Relaxed structures: CuBS2

In CuBS2, a fraction x of the Cu atoms was replaced by Ag. Every composition used one cell of 8 atoms with 2 of these sites, and the atoms and the lattice relaxed.

CuAgB2S4 (I-4), relaxed in r2SCAN+D4:
{"group": "I-4", "cell": {"a": 5.209, "c": 8.83}, "sites": [["Ag", "2c", 0, 0.5, 0.25], ["B", "2b", 0, 0, 0.5], ["B", "2d", 0, 0.5, 0.75], ["Cu", "2a", 0, 0, 0], ["S", "8g", 0.1788, 0.7383, 0.6187]]}

AgBS2 (I-42d), relaxed in r2SCAN+D4:
{"group": "I-42d", "cell": {"a": 5.482, "c": 8.485}, "sites": [["Ag", "4a", 0, 0, 0], ["B", "4b", 0, 0, 0.5], ["S", "8d", 0.1608, 0.75, 0.625]]}
